Orthorhombic ZrSi3Ge4 from first principles

ZrSi3Ge4 was derived from SnSi3Ge4 (Amm2; itself made from SiGe by substitution) by replacing Sn by Zr.

How was it computed?
PBE: plane-wave DFT (GPAW), gave the structure

Computing times, on virtual CPUs of a shared server
Method | k-points | One run
PBE (GPAW) | 9×5×5 | 2.9 min on 2 CPUs
LAK (VASP) | 9×5×5 | not given
One run is the wall time to compute the 8-atom cell from scratch, at fixed geometry with those k-points, plus any analysis of its bands, orbitals and charges, which differs between methods.

A machine-learned potential finds that this structure, once disturbed, distorts and gains at least 158 meV per atom. The density of states is a broadened average over interpolated bands, and can be 20% or more from the value at the Fermi level itself. The orbitals' densities at the program's own Fermi level add up to more than the PBE density of states. Two such values in three are over 10% too low, and some by half.

Where are the atoms?
The crystal is orthorhombic (Amm2). Its primitive cell in extended XYZ format, in Å:
8
Lattice="3.9765 0 0 0 5.8289 -4.1551 0 5.8289 4.1551" pbc="T T T"
Si 0 2.905 -2.065
Si 1.988 11.613 0
Si 0 2.905 2.065
Ge 1.988 4.326 -2.185
Ge 0 7.499 0
Ge 0 1.436 0
Ge 1.988 4.326 2.185
Zr 1.988 5.792 0

What is known of its stability?
In PBE it is unstable against its elements.

What does the calculation predict?
Property | PBE
Formation energy (eV/atom) | 0.234
Volume per atom (Å³) | 24.08
Density of states at E_F (states/eV per atom) | 0.16

It has no band gap in PBE, and the states at the Fermi level are mainly Zr d and Ge p. The tight-binding model GFN1-xTB has no result, as it failed a test of convergence. The machine-learned potential SevenNet-0 has no result, as it relaxes the crystal to another structure.